Relaxed structures: TaNb15C8

A second Ta atom was put on Nb sites at different distances from the first, in Ta-doped Nb2C. All runs used one cell of 24 atoms, in which the atoms and the lattice relaxed.

TaNb15C8 (Cm), relaxed in r2SCAN:
{"group": "Cm", "cell": {"a": 9.949, "b": 6.188, "c": 10.962, "beta": 90.09}, "sites": [["C", "2a", 0.1295, 0, 0.1243], ["C", "2a", 0.1295, 0.5, 0.1245], ["C", "2a", 0.3704, 0.5, 0.6241], ["C", "2a", 0.371, 0, 0.6247], ["C", "4b", 0.1197, 0.2506, 0.8754], ["C", "4b", 0.3799, 0.25, 0.3757], ["Nb", "2a", 0.0071, 0.5, 0.2965], ["Nb", "2a", 0.0072, 0, 0.2965], ["Nb", "2a", 0.2478, 0, 0.9538], ["Nb", "2a", 0.2479, 0.5, 0.9544], ["Nb", "2a", 0.2522, 0.5, 0.4541], ["Nb", "2a", 0.2523, 0, 0.4545], ["Nb", "2a", 0.4926, 0.5, 0.7962], ["Nb", "4b", 0.0016, 0.2503, 0.0456], ["Nb", "4b", 0.2431, 0.2501, 0.7037], ["Nb", "4b", 0.2571, 0.2498, 0.2035], ["Nb", "4b", 0.4985, 0.2499, 0.5461], ["Ta", "2a", 0.4929, 0, 0.7964]]}

TaNb15C8 (Cm), relaxed in PBEsol:
{"group": "Cm", "cell": {"a": 9.893, "b": 6.145, "c": 10.867, "beta": 90.08}, "sites": [["C", "2a", 0.1291, 0, 0.1248], ["C", "2a", 0.1292, 0.5, 0.1249], ["C", "2a", 0.3707, 0.5, 0.6245], ["C", "2a", 0.3712, 0, 0.6249], ["C", "4b", 0.1203, 0.2504, 0.8751], ["C", "4b", 0.3795, 0.25, 0.3753], ["Nb", "2a", 0.0069, 0, 0.2961], ["Nb", "2a", 0.0069, 0.5, 0.2962], ["Nb", "2a", 0.2477, 0, 0.9546], ["Nb", "2a", 0.2478, 0.5, 0.9551], ["Nb", "2a", 0.2523, 0.5, 0.4548], ["Nb", "2a", 0.2524, 0, 0.4551], ["Nb", "2a", 0.4929, 0.5, 0.7958], ["Nb", "4b", 0.0018, 0.2503, 0.0449], ["Nb", "4b", 0.2433, 0.25, 0.7041], ["Nb", "4b", 0.2568, 0.2498, 0.2039], ["Nb", "4b", 0.4983, 0.2499, 0.5453], ["Ta", "2a", 0.493, 0, 0.7961]]}

TaNb7C4 (Cm), close pair, relaxed in r2SCAN:
{"group": "Cm", "cell": {"a": 9.942, "b": 6.183, "c": 10.962, "beta": 90.11}, "sites": [["C", "2a", 0.1292, 0.5, 0.1245], ["C", "2a", 0.1297, 0, 0.1233], ["C", "2a", 0.3703, 0.5, 0.6241], ["C", "2a", 0.3712, 0, 0.6246], ["C", "4b", 0.1201, 0.2498, 0.8759], ["C", "4b", 0.38, 0.2502, 0.3756], ["Nb", "2a", 0.0073, 0.5, 0.2965], ["Nb", "2a", 0.0074, 0, 0.2961], ["Nb", "2a", 0.2479, 0.5, 0.9548], ["Nb", "2a", 0.2523, 0.5, 0.4542], ["Nb", "2a", 0.2524, 0, 0.4544], ["Nb", "2a", 0.4923, 0.5, 0.796], ["Nb", "4b", 0.0007, 0.2507, 0.0455], ["Nb", "4b", 0.2432, 0.2497, 0.7039], ["Nb", "4b", 0.257, 0.2497, 0.2033], ["Nb", "4b", 0.4987, 0.2499, 0.5461], ["Ta", "2a", 0.2477, 0, 0.9541], ["Ta", "2a", 0.4927, 0, 0.7967]]}

TaNb7C4 (Cm), close pair, relaxed in PBEsol:
{"group": "Cm", "cell": {"a": 9.888, "b": 6.142, "c": 10.866, "beta": 90.09}, "sites": [["C", "2a", 0.1289, 0.5, 0.1249], ["C", "2a", 0.1292, 0, 0.124], ["C", "2a", 0.3707, 0.5, 0.6245], ["C", "2a", 0.3714, 0, 0.6248], ["C", "4b", 0.1205, 0.2498, 0.8754], ["C", "4b", 0.3795, 0.2502, 0.3752], ["Nb", "2a", 0.007, 0.5, 0.2962], ["Nb", "2a", 0.007, 0, 0.2958], ["Nb", "2a", 0.2477, 0.5, 0.9554], ["Nb", "2a", 0.2524, 0.5, 0.4548], ["Nb", "2a", 0.2525, 0, 0.455], ["Nb", "2a", 0.4927, 0.5, 0.7957], ["Nb", "4b", 0.0011, 0.2506, 0.0449], ["Nb", "4b", 0.2435, 0.2497, 0.7042], ["Nb", "4b", 0.2567, 0.2498, 0.2038], ["Nb", "4b", 0.4984, 0.25, 0.5454], ["Ta", "2a", 0.248, 0, 0.9548], ["Ta", "2a", 0.493, 0, 0.7963]]}

TaNb7C4 (Cm), middle pair, relaxed in r2SCAN:
{"group": "Cm", "cell": {"a": 9.943, "b": 6.183, "c": 10.962, "beta": 90.06}, "sites": [["C", "2a", 0.1292, 0, 0.1242], ["C", "2a", 0.1295, 0.5, 0.1245], ["C", "2a", 0.3707, 0.5, 0.6241], ["C", "2a", 0.3708, 0, 0.6237], ["C", "4b", 0.1196, 0.2508, 0.8753], ["C", "4b", 0.3795, 0.2492, 0.3762], ["Nb", "2a", 0.0073, 0, 0.2968], ["Nb", "2a", 0.0073, 0.5, 0.2964], ["Nb", "2a", 0.2477, 0, 0.9538], ["Nb", "2a", 0.2478, 0.5, 0.9545], ["Nb", "2a", 0.2523, 0.5, 0.4544], ["Nb", "2a", 0.4924, 0.5, 0.7961], ["Nb", "4b", 0.0014, 0.2503, 0.0456], ["Nb", "4b", 0.2432, 0.25, 0.7036], ["Nb", "4b", 0.2569, 0.2495, 0.2037], ["Nb", "4b", 0.4994, 0.2503, 0.546], ["Ta", "2a", 0.2524, 0, 0.4548], ["Ta", "2a", 0.4927, 0, 0.796]]}

TaNb7C4 (Cm), middle pair, relaxed in PBEsol:
{"group": "Cm", "cell": {"a": 9.888, "b": 6.143, "c": 10.866, "beta": 90.05}, "sites": [["C", "2a", 0.1289, 0, 0.1246], ["C", "2a", 0.1292, 0.5, 0.1249], ["C", "2a", 0.371, 0.5, 0.6246], ["C", "2a", 0.3711, 0, 0.6242], ["C", "4b", 0.1202, 0.2506, 0.875], ["C", "4b", 0.3792, 0.2493, 0.3756], ["Nb", "2a", 0.0069, 0, 0.2963], ["Nb", "2a", 0.0071, 0.5, 0.2961], ["Nb", "2a", 0.2476, 0, 0.9545], ["Nb", "2a", 0.2478, 0.5, 0.9552], ["Nb", "2a", 0.2524, 0.5, 0.455], ["Nb", "2a", 0.4929, 0.5, 0.7958], ["Nb", "4b", 0.0017, 0.2503, 0.0449], ["Nb", "4b", 0.2434, 0.25, 0.7039], ["Nb", "4b", 0.2567, 0.2495, 0.2041], ["Nb", "4b", 0.499, 0.2503, 0.5453], ["Ta", "2a", 0.252, 0, 0.4553], ["Ta", "2a", 0.4929, 0, 0.7957]]}

TaNb7C4 (P-1), far pair, relaxed in r2SCAN:
{"group": "P-1", "cell": {"a": 5.854, "b": 5.855, "c": 10.963, "alpha": 89.85, "beta": 89.85, "gamma": 63.75}, "sites": [["C", "2i", 0.1204, 0.8692, 0.1246], ["C", "2i", 0.1207, 0.3707, 0.3753], ["C", "2i", 0.3799, 0.1299, 0.624], ["C", "2i", 0.3809, 0.6296, 0.8753], ["Nb", "2i", 0.0018, 0.252, 0.5458], ["Nb", "2i", 0.0022, 0.7517, 0.954], ["Nb", "2i", 0.243, 0.9929, 0.2963], ["Nb", "2i", 0.2571, 0.5069, 0.7036], ["Nb", "2i", 0.2574, 0.0077, 0.7962], ["Nb", "2i", 0.4981, 0.2482, 0.4538], ["Nb", "2i", 0.4985, 0.7479, 0.0453], ["Ta", "2i", 0.2426, 0.493, 0.2036]]}

TaNb7C4 (P-1), far pair, relaxed in PBEsol:
{"group": "P-1", "cell": {"a": 5.821, "b": 5.821, "c": 10.866, "alpha": 89.87, "beta": 89.87, "gamma": 63.69}, "sites": [["C", "2i", 0.1208, 0.87, 0.125], ["C", "2i", 0.121, 0.3709, 0.3751], ["C", "2i", 0.3795, 0.1295, 0.6245], ["C", "2i", 0.3801, 0.6292, 0.8749], ["Nb", "2i", 0.002, 0.2521, 0.5452], ["Nb", "2i", 0.0024, 0.7519, 0.9548], ["Nb", "2i", 0.2433, 0.9933, 0.296], ["Nb", "2i", 0.2568, 0.5067, 0.704], ["Nb", "2i", 0.2569, 0.0072, 0.7959], ["Nb", "2i", 0.498, 0.2481, 0.4545], ["Nb", "2i", 0.4983, 0.7478, 0.0447], ["Ta", "2i", 0.2428, 0.4932, 0.2039]]}
